Computed properties of LaSc3As4S4 (Pm)

LaSc3As4S4 was derived from ScAsTe (Pnma) by replacing 25% of the Sc by La in an ordered pattern, then replacing Te by S.

HSE06: hybrid DFT (VASP), gave the structure
r2SCAN: meta-GGA DFT (VASP), relaxed for itself
MACE-MPA-0: machine-learned potential, relaxed for itself

Computing times, on virtual CPUs of a shared Intel Xeon server
Method | k-points | One run
HSE06 (VASP) | 3×4×2 | not given
r2SCAN (VASP) | 4×7×3 | not given
TASK (GPAW) | 4×7×3 | 18 min on 4 CPUs
M08-SO (VASP) | 2×4×2 | not given
MACE-MPA-0 | n/a | under 1 s on 1 CPU
One run is the wall time to compute the 12-atom cell from scratch, at fixed geometry with those k-points, plus any analysis of its bands, orbitals and charges, which differs between methods. Semilocal runs correct the energies, forces and stresses of HSE06 (VASP) for a coarse k-mesh, and a single run's time leaves them out.

The formation energy's elemental references include the S8 molecule. The HSE06 k-mesh is coarse, which can put its gap about 0.05 eV off.

data_LaSc3As4S4
_symmetry_space_group_name_H-M 'Pm'
_symmetry_Int_Tables_number 6
_cell_length_a 6.787
_cell_length_b 3.607
_cell_length_c 10.115
_cell_angle_alpha 90
_cell_angle_beta 92.07
_cell_angle_gamma 90
loop_
_atom_site_label
_atom_site_fract_x
_atom_site_fract_y
_atom_site_fract_z
La1 0.7317 0 0.6668
Sc1 0.2615 0.5 0.307
Sc2 0.7577 0.5 0.1902
Sc3 0.2347 0 0.8234
As1 0.6097 0 0.9736
As2 0.3854 0.5 0.0405
As3 0.9086 0.5 0.4514
As4 0.1323 0 0.528
S1 0.5537 0 0.3292
S2 0.4146 0.5 0.687
S3 0.9613 0.5 0.8299
S4 0.0488 0 0.173

Property | HSE06 | r2SCAN | MACE-MPA-0
Band gap (eV) | 0.43 | 0.18 | n/a
Formation energy (eV/atom) | −1.485 | −1.525 | −1.325
Volume per atom (Å³) | 20.63 | 20.97 | 21.98
Bulk modulus (GPa) | n/a | n/a | 49

In HSE06 the conduction edge is mainly Sc d and La d. M08-SO typically makes a semiconductor's gap 1.7 eV too wide. The hybrid M08-SO in the program VASP disagrees on the band gap, giving 2.49 eV.

At 0 K, MACE-MPA-0 finds no imaginary vibration in a supercell of 48 atoms.